Relaxed structures: Mo4SSe4Te3

One point defect at a time was put into Mo4SSe4Te3: Se vacancy (site 2 of 4); Mo-on-Se antisite (site 4 of 4). The perfect cell has 24 atoms. Its lattice was held, and the atoms relaxed.

Mo4SSe4Te3 (Cm), relaxed in r2SCAN+rVV10:
{"group": "Cm", "cell": {"a": 27.535, "b": 3.372, "c": 5.833, "beta": 101.55}, "sites": [["Mo", "2a", 0.1279, 0, 0.7827], ["Mo", "2a", 0.128, 0.5, 0.2916], ["Mo", "2a", 0.3726, 0.5, 0.2095], ["Mo", "2a", 0.3726, 0, 0.7172], ["S", "2a", 0.3178, 0, 0.9944], ["Se", "2a", 0.1883, 0, 0.5106], ["Se", "2a", 0.3117, 0.5, 0.4899], ["Se", "2a", 0.4328, 0.5, 0.6031], ["Se", "2a", 0.4342, 0, 0.1055], ["Te", "2a", 0.0579, 0, 0.3866], ["Te", "2a", 0.0596, 0.5, 0.8899], ["Te", "2a", 0.1967, 0.5, 0.019]]}

Mo4SSe4Te3 (Cm), relaxed in rVV10:
{"group": "Cm", "cell": {"a": 27.588, "b": 3.425, "c": 5.924, "beta": 101.58}, "sites": [["Mo", "2a", 0.1281, 0, 0.7822], ["Mo", "2a", 0.1282, 0.5, 0.2909], ["Mo", "2a", 0.3723, 0.5, 0.2098], ["Mo", "2a", 0.3724, 0, 0.718], ["S", "2a", 0.3171, 0, 0.995], ["Se", "2a", 0.1894, 0, 0.5103], ["Se", "2a", 0.3106, 0.5, 0.4902], ["Se", "2a", 0.4335, 0.5, 0.6039], ["Se", "2a", 0.435, 0, 0.1065], ["Te", "2a", 0.057, 0, 0.3858], ["Te", "2a", 0.0587, 0.5, 0.889], ["Te", "2a", 0.198, 0.5, 0.0184]]}

A neutral Se vacancy (site 2 of 4) in Mo4SSe4Te3 (Cm), 24-atom cell, spin-polarized, relaxed in r2SCAN+rVV10:
23
Lattice="-1.1722 3.3718 5.7143 1.1722 3.3718 -5.7143 -13.7677 1.6859 -0.0099" pbc="T T T"
Mo -2.599 3.372 -4.561
Te -11.439 5.059 -3.482
Se -7.993 5.056 -2.772
Se -1.456 3.372 -2.321
Mo -3.2 1.702 -1.647
Mo -3.2 5.042 -1.647
Mo -9.969 5.06 -1.217
Te -11.978 3.372 -0.609
Te -11.982 6.743 -0.609
S -5.015 1.702 -0.062
S -5.014 5.042 -0.062
Te -8.354 3.371 0.133
Te -8.351 6.743 0.142
Se -1.944 1.662 0.552
Se -1.944 5.083 0.552
Mo -3.761 3.372 1.162
Mo -10.564 3.371 1.689
Mo -10.569 6.744 1.689
Te -12.61 5.056 2.232
Se -5.757 3.372 2.754
Se -9.166 5.058 2.942
Se -2.584 3.372 3.444
Mo -11.142 5.055 4.498

A neutral Se vacancy (site 2 of 4) in Mo4SSe4Te3 (Cm), 24-atom cell, spin-polarized, relaxed in rVV10:
23
Lattice="-1.184 3.4254 5.8046 1.184 3.4254 -5.8046 -13.7941 1.7127 0.0132" pbc="T T T"
Mo -2.606 3.425 -4.619
Te -11.48 5.14 -3.526
Se -7.972 5.137 -2.809
Se -1.44 3.425 -2.344
Mo -3.214 1.729 -1.656
Mo -3.213 5.121 -1.656
Mo -9.982 5.142 -1.227
Te -12.024 3.427 -0.609
Te -12.029 6.85 -0.609
S -5.047 1.727 -0.045
S -5.047 5.123 -0.045
Te -8.338 3.426 0.141
Te -8.333 6.851 0.151
Se -1.929 1.688 0.576
Se -1.929 5.162 0.576
Mo -3.779 3.425 1.191
Mo -10.583 3.425 1.724
Mo -10.588 6.852 1.724
Te -12.662 5.137 2.277
Se -5.807 3.425 2.814
Se -9.158 5.14 2.996
Se -2.579 3.425 3.509
Mo -11.167 5.135 4.578

A neutral Mo-on-Se antisite (site 4 of 4) in Mo4SSe4Te3 (Cm), 24-atom cell, spin-polarized, relaxed in r2SCAN+rVV10:
24
Lattice="-1.1722 3.3718 5.7143 1.1722 3.3718 -5.7143 -13.7677 1.6859 -0.0099" pbc="T T T"
Mo -2.601 3.372 -4.636
Te -11.567 5.057 -3.367
Se -4.525 3.372 -3.002
Mo -0.992 3.376 -2.682
Se -8.102 5.057 -2.694
Mo -3.087 1.719 -1.73
Mo -3.088 5.025 -1.73
Mo -10.067 5.057 -1.127
Te -12.084 3.376 -0.533
Te -12.083 6.739 -0.533
S -4.95 1.739 -0.15
S -4.951 5.005 -0.149
Te -8.455 3.366 0.22
Te -8.455 6.749 0.217
Se -1.884 1.701 0.556
Se -1.885 5.043 0.555
Mo -3.687 3.372 1.135
Mo -10.684 3.371 1.77
Mo -10.683 6.744 1.77
Te -12.722 5.058 2.305
Se -5.669 3.372 2.732
Se -9.271 5.057 3.014
Se -2.468 3.372 3.373
Mo -11.252 5.058 4.567

A neutral Mo-on-Se antisite (site 4 of 4) in Mo4SSe4Te3 (Cm), 24-atom cell, spin-polarized, relaxed in rVV10:
24
Lattice="-1.184 3.4254 5.8046 1.184 3.4254 -5.8046 -13.7941 1.7127 0.0132" pbc="T T T"
Mo -2.607 3.427 -4.605
Te -11.561 5.136 -3.485
Se -4.612 3.426 -2.99
Se -8.041 5.137 -2.794
Mo -1.11 3.429 -2.483
Mo -3.143 1.758 -1.693
Mo -3.144 5.096 -1.693
Mo -10.039 5.136 -1.204
Te -12.094 3.434 -0.595
Te -12.093 6.84 -0.596
S -5.003 1.749 -0.068
S -5.004 5.105 -0.068
Te -8.398 3.419 0.166
Te -8.399 6.854 0.163
Se -1.886 1.731 0.613
Se -1.887 5.122 0.612
Mo -3.73 3.427 1.202
Mo -10.661 3.426 1.743
Mo -10.66 6.847 1.744
Te -12.735 5.137 2.293
Se -5.754 3.428 2.823
Se -9.225 5.136 3.011
Se -2.5 3.426 3.473
Mo -11.241 5.138 4.589
